Crystal record: AuNi3Sn3 (Cm)

The starting structure is that of Ni3Sn4 (C2/m), with 1/4 of the Sn replaced by Au in one ordered arrangement.

How was it computed?
The geometry is from r2SCAN (our DFT code, 500 eV cutoff) under symmetry constraints. Single-point runs followed with the hybrid HSE06 (our DFT code). Values from PBEsol (our DFT code) and the machine-learned potential PET-OMat-S follow a separate relaxation.

Computing times, on virtual CPUs of a shared AMD EPYC server
Method | k-points | One run
r2SCAN (our DFT code) | 10×10×8 | 2.5 min on 2 CPUs
r2SCAN (VASP) | 10×10×8 | not given
PBEsol (our DFT code) | 10×10×8 | 3.2 min on 1 CPU
v2-sregTM (VASP) | 10×10×8 | not given
r2SCAN (our DFT code, second run) | 10×10×8 | 2.5 min on 1 CPU
HISS (our DFT code) | 8×8×7 | 1.7 min on 8 CPUs
HSE06 (our DFT code) | 8×8×7 | 1.9 min on 8 CPUs
PET-OMat-S | n/a | under 1 s on 1 CPU
PBEsol+DMFT (w2dynamics) | 10×8×10 | not given
One run is the wall time to compute the 7-atom cell from scratch, at fixed geometry with those k-points, plus any analysis of its bands, orbitals and charges, which differs between methods. DMFT's k-points and times are for primitive cells, which can have fewer atoms, and one run covers its bands and all the iterations of its loop.

The properties listed below are for a state with no moment on Ni. HSE06 tends to make a metal's bands too wide and its moments too large, so a GGA is often nearer to measurement. The density of states is a broadened average over interpolated bands, and can be 20% or more from the value at the Fermi level itself.

What does the calculation predict?
Formation energy (eV/atom): r2SCAN gives −0.120, PBEsol gives −0.212, PET-OMat-S gives −0.181
Volume per atom (Å³): r2SCAN gives 17.24, PBEsol gives 16.93, PET-OMat-S gives 17.66
Bulk modulus (GPa): PET-OMat-S gives 104
Density of states at E_F (states/eV per atom): r2SCAN gives 0.44, HSE06 gives 0.32, PBEsol gives 0.46

It has no band gap in r2SCAN. It has none in HISS or HSE06 either. Dynamical mean-field theory (PBEsol+DMFT in w2dynamics; U = 8.5 eV and J = 0.93 eV on Ni d) describes the paramagnet at 600 K. Such results depend on U and J. The paramagnet is a Fermi liquid. It has a mass enhancement of 1.2 and no large unscreened d moment.

What is known of its stability?
At 0 K, PET-OMat-S finds no imaginary vibration in a supercell of 56 atoms.

Where are the atoms?
Monoclinic, Cm (No. 8), with a = 12.048 Å, b = 4.026 Å, c = 5.244 Å, β = 108.4°
Ni 2a (0.9998, 0, 0.974), 2a (0.7866, 0, 0.673), 2a (0.2029, 0, 0.357)
Sn 2a (0.5691, 0, 0.293), 2a (0.4229, 0, 0.652), 2a (0.1891, 0, 0.850)
Au 2a (0.8297, 0, 0.201)